CuAg3Zn2Si2Te8 (C2)

CuAg3Zn2Si2Te8 was derived from Cu2ZnSiTe4 (I-42m) by replacing 75% of the Cu by Ag in an ordered pattern.

We optimised the atoms and lattice with plane-wave PBEsol in VASP, keeping the symmetry. We then ran the hybrid HSE06 (VASP) on the result. For comparison we relaxed it with the machine-learned potential SevenNet-l3i5.

Computing times, on virtual CPUs of a shared AMD EPYC server
Method | k-points | One run
PBEsol (VASP) | 4×4×3 | 2.7 min on 6 CPUs
r2SCAN (VASP) | 4×4×3 | 5.7 min on 8 CPUs
HSE06 (VASP) | 2×2×2 | 6 min on 8 CPUs
B3PW91 (VASP) | 2×2×2 | 5.9 min on 8 CPUs
SevenNet-l3i5 | n/a | under 1 s on 1 CPU
One run is the wall time to compute the 16-atom cell from scratch, at fixed geometry with those k-points, plus any analysis of its bands, orbitals and charges, which differs between methods.

Spin-orbit coupling is left out of the properties listed below, though the crystal holds Te.

The crystal is monoclinic (C2). Its primitive cell in extended XYZ format, in Å:
16
Lattice="3.0267 3.0262 -6.17 3.0267 3.0262 6.17 6.0633 -6.0621 0" pbc="T T T"
Si 9.075 -3.005 -0.002
Si 9.1 2.99 -0.002
Ag 3.029 -0.002 3.022
Ag 6.061 -3.034 -3.025
Ag 3.029 -0.002 -3.073
Cu 6.061 -3.034 3.07
Zn 6.044 -6.032 0
Zn 6.078 -0.036 0
Te 4.494 1.569 -1.44
Te 7.446 -1.547 4.611
Te 7.551 -4.411 1.526
Te 7.628 1.548 1.478
Te 7.703 -1.494 -1.559
Te 4.591 1.452 4.73
Te 10.547 -1.562 1.478
Te 4.571 -1.656 1.526

Band gap (eV): PBEsol gives 0.07, HSE06 gives 0.94
Formation energy (eV/atom): PBEsol gives −0.107, SevenNet-l3i5 gives −0.186
Volume per atom (Å³): PBEsol gives 28.30, SevenNet-l3i5 gives 29.82
Bulk modulus (GPa): SevenNet-l3i5 gives 39

The PBEsol gap is so narrow that the bands may be crossed or inverted. The hybrid B3PW91 in the program VASP disagrees on the band gap, giving 1.28 eV. Local-orbital PBEsol in the program SIESTA disagrees on the formation energy, giving 0.014 eV/atom.

At 0 K, SevenNet-l3i5 finds no imaginary vibration at the zone centre. Its PBEsol energy of mixing from Cu2ZnSiTe4 and Ag2ZnSiTe4 in the I-42m structure is +4 meV/atom.